Relaxed structures: RhCo2NiAl4

Films of RhCo2NiAl4 with (10-10) faces were cut to different thicknesses. Each has the bulk's composition, and bare surfaces. Indices refer to the conventional cell of the ordered crystal (R-3m). On the cubic axes of the simpler crystal in which Ni and Rh aren't told apart, (10-10) is of the type {211}. The in-plane lattice was held at the bulk's, and all atoms relaxed.

RhCo2NiAl4 (R-3m), spin-polarized, relaxed in PBEsol:
{"group": "R-3m", "cell": {"a": 4.071, "c": 19.969}, "sites": [["Al", "6c", 0, 0, 0.123], ["Al", "6c", 0, 0, 0.3733], ["Co", "6c", 0, 0, 0.2504], ["Ni", "3a", 0, 0, 0], ["Rh", "3b", 0, 0, 0.5]]}

The (10-10) surface of RhCo2NiAl4 (R-3m), 3.5 Å film, spin-polarized, relaxed in PBEsol:
24
Lattice="19.9685 0 0 0 4.0707 0 0 0 15.3502" pbc="T T F"
Al 0.825 2.035 6.394
Al 5.872 2.035 6.439
Rh 3.304 2.035 6.473
Al 15.821 2.035 6.486
Al 10.805 2.035 6.623
Co 18.288 2.035 6.715
Co 8.236 2.035 6.774
Ni 13.214 2.035 6.774
Co 1.649 0 7.611
Al 4.166 0 7.591
Al 19.184 0 7.639
Ni 6.656 0 7.675
Co 11.663 0 7.739
Al 14.097 0 7.711
Rh 16.64 0 7.675
Al 9.147 0 7.759
Ni 0.099 2.035 8.577
Co 5.076 2.035 8.576
Co 14.993 2.035 8.635
Al 2.507 2.035 8.727
Al 7.44 2.035 8.911
Rh 10.008 2.035 8.877
Al 17.46 2.035 8.864
Al 12.487 2.035 8.956

The (10-10) surface of RhCo2NiAl4 (R-3m), 4.7 Å film, spin-polarized, relaxed in PBEsol (doubtful):
32
Lattice="19.9685 0 0 0 4.0707 0 0 0 16.5253" pbc="T T F"
Al 0.755 2.035 6.532
Al 15.698 2.035 6.483
Rh 3.245 2.035 6.603
Al 5.804 2.035 6.593
Co 18.179 2.035 6.616
Al 10.752 2.035 6.66
Co 8.183 2.035 6.806
Ni 13.135 2.035 6.801
Al 14.129 0 7.457
Rh 16.658 0 7.502
Al 19.187 0 7.456
Al 4.163 0 7.604
Al 9.173 0 7.589
Co 1.616 0 7.665
Ni 6.7 0 7.681
Co 11.673 0 7.713
Co 14.951 2.035 8.813
Ni 19.925 2.035 8.844
Al 2.493 2.035 8.922
Co 5.04 2.035 8.86
Al 17.452 2.035 8.936
Rh 9.967 2.035 9.024
Al 7.438 2.035 9.069
Al 12.496 2.035 9.068
Ni 13.49 0 9.724
Co 18.442 0 9.72
Al 0.852 0 9.932
Rh 3.412 0 9.923
Co 8.446 0 9.91
Al 15.873 0 9.865
Al 5.901 0 9.993
Al 10.927 0 10.042

The (10-10) surface of RhCo2NiAl4 (R-3m), 5.9 Å film, spin-polarized, relaxed in PBEsol:
40
Lattice="19.9685 0 0 0 4.0707 0 0 0 17.7004" pbc="T T F"
Al 0.764 2.035 6.528
Al 10.799 2.035 6.516
Al 15.761 2.035 6.543
Rh 3.275 2.035 6.59
Al 5.817 2.035 6.553
Co 8.227 2.035 6.668
Ni 13.213 2.035 6.725
Co 18.253 2.035 6.719
Al 9.124 0 7.58
Co 11.642 0 7.63
Al 14.087 0 7.629
Rh 16.627 0 7.625
Al 19.152 0 7.622
Co 1.609 0 7.669
Al 4.149 0 7.652
Ni 6.66 0 7.656
Al 2.485 2.035 8.815
Al 7.492 2.035 8.829
Co 14.923 2.035 8.845
Ni 0 2.035 8.85
Co 5.046 2.035 8.856
Rh 9.984 2.035 8.85
Al 12.476 2.035 8.871
Al 17.483 2.035 8.886
Ni 13.308 0 10.044
Al 15.819 0 10.048
Co 18.359 0 10.031
Al 0.817 0 10.079
Rh 3.341 0 10.075
Al 5.881 0 10.071
Co 8.326 0 10.07
Al 10.844 0 10.12
Co 1.716 2.035 10.982
Ni 6.756 2.035 10.976
Co 11.742 2.035 11.033
Al 14.152 2.035 11.147
Rh 16.694 2.035 11.111
Al 4.208 2.035 11.157
Al 9.169 2.035 11.185
Al 19.205 2.035 11.172
